Relaxed structures: ZnHfF6

Biaxial strain was applied to ZnHfF6 in the (110) plane. Positive strain is tensile. The atoms and the rest of the lattice relaxed, so that the only stress is the imposed one.

ZnHfF6 (Fm-3m), -1.2% biaxial strain in the (110) plane, relaxed in PBE (GPAW):
{"group": "Immm", "cell": {"a": 5.684, "b": 5.824, "c": 8.039}, "sites": [["F", "4i", 0, 0, 0.25], ["F", "8n", 0.2489, 0.2467, 0], ["Hf", "2a", 0, 0, 0], ["Zn", "2c", 0, 0, 0.5]]}

ZnHfF6 (Fm-3m), -2.4% biaxial strain in the (110) plane, relaxed in PBE (GPAW):
{"group": "Immm", "cell": {"a": 5.615, "b": 5.898, "c": 7.941}, "sites": [["F", "4i", 0, 0, 0.2518], ["F", "8n", 0.2498, 0.2451, 0], ["Hf", "2a", 0, 0, 0], ["Zn", "2c", 0, 0, 0.5]]}

ZnHfF6 (Fm-3m), -3.6% biaxial strain in the (110) plane, relaxed in PBE (GPAW):
{"group": "Immm", "cell": {"a": 5.546, "b": 5.975, "c": 7.843}, "sites": [["F", "4i", 0, 0, 0.2534], ["F", "8n", 0.2492, 0.2566, 0.5], ["Hf", "2a", 0, 0, 0], ["Zn", "2c", 0, 0, 0.5]]}

ZnHfF6 (Fm-3m), -3.6% biaxial strain in the (110) plane, other dimensions held, relaxed in PBE (GPAW):
{"group": "Immm", "cell": {"a": 5.546, "b": 5.753, "c": 7.843}, "sites": [["F", "4i", 0, 0, 0.2523], ["F", "8n", 0.2488, 0.2521, 0.5], ["Hf", "2a", 0, 0, 0], ["Zn", "2c", 0, 0, 0.5]]}
